Computed properties of TaMoSe3Te (P3m1)

TaMoSe3Te was modelled from WMoSe3Te (P3m1; itself made from WSe2 by substitution) by replacing W by Ta.

How was it computed?
PBE+D3(BJ): plane-wave DFT (VASP), gave the structure

Computing times, on virtual CPUs of a shared server
Method | k-points | One run
PBE+D3(BJ) (VASP) | 14×14×3 | 2.4 min on 1 CPU
One run is the wall time to compute the 6-atom cell from scratch, at fixed geometry with those k-points, plus any analysis of its bands, orbitals and charges, which differs between methods.

The density of states is a broadened average over interpolated bands, and can be 20% or more from the value at the Fermi level itself.

Where are the atoms?
The crystal is trigonal (P3m1). Its primitive cell in POSCAR format:
TaMoSe3Te
1.0
3.4006 0 0
-1.7003 2.945 0
0 0 12.9452
Se Mo Te Ta
3 1 1 1
Direct
0.6667 0.3333 0.8714
0 0 0.3908
0.6667 0.3333 0.619
0 0 0.7451
0 0 0.111
0.6667 0.3333 0.2626

What does the calculation predict?
Method | Formation energy (eV/atom) | Volume per atom (Å³) | Density of states at E_F (states/eV per atom)
PBE+D3(BJ) | −0.576 | 21.61 | 0.85

It has no band gap in PBE+D3(BJ).